Trigonal Hf6C2B from first principles

This crystal was derived from Hf6C2N (P-31m) by replacing N by B, then rearranging the C and B atoms into a pattern of space group P-31c.

We optimised the atoms and lattice with plane-wave r2SCAN in VASP, keeping the symmetry. For comparison we relaxed it with PBEsol (VASP) and the machine-learned potential SevenNet-0.

Computing times, on virtual CPUs of a shared Intel Xeon server
Method | k-points | One run
r2SCAN (VASP) | 7×7×3 | not given
r2SCAN (GPAW) | 7×7×3 | 16 min on 8 CPUs
PBEsol (VASP) | 7×7×3 | not given
MS0 (VASP) | 7×7×3 | not given
SevenNet-0 | n/a | under 1 s on 1 CPU
One run is the wall time to compute the 18-atom cell from scratch, at fixed geometry with those k-points, plus any analysis of its bands, orbitals and charges, which differs between methods.

The formation energy's elemental references include diamond-cubic C. The density of states is a broadened average over interpolated bands, and can be 20% or more from the value at the Fermi level itself. The k-mesh alone can make changes of about 3% in the density of states, so its trend here is hardly resolved.

The crystal is trigonal (P-31c). Its primitive cell in extended XYZ format, in Å:
18
Lattice="5.7303 0 0 -2.8652 4.9626 0 0 0 10.6635" pbc="T T T"
C 0 3.308 0
C 0 3.308 5.332
C 2.865 1.654 0
C 0 0 5.332
B 2.865 1.654 5.332
B 0 0 0
Hf -0.91 4.961 1.267
Hf -0.976 4.923 6.599
Hf 0.976 4.923 4.065
Hf 0.91 4.961 9.397
Hf -0.976 1.694 1.267
Hf -0.91 1.656 6.599
Hf -1.886 3.346 4.065
Hf -1.886 3.271 9.397
Hf 1.886 3.271 1.267
Hf 1.886 3.346 6.599
Hf 0.91 1.656 4.065
Hf 0.976 1.694 9.397

At 0 K, SevenNet-0 finds no imaginary vibration in a supercell of 72 atoms. In r2SCAN another ordering, of space group P-31m, lies 2 meV/atom lower.

Formation energy (eV/atom): r2SCAN gives −0.646, PBEsol gives −0.564, SevenNet-0 gives −0.597
Volume per atom (Å³): r2SCAN gives 16.85, PBEsol gives 16.47, SevenNet-0 gives 17.00
Bulk modulus (GPa): SevenNet-0 gives 132
Density of states within 0.4 eV of E_F (states/eV per atom): r2SCAN gives 0.65, PBEsol gives 0.74

It has no band gap in r2SCAN, and the states at the Fermi level are mainly Hf d.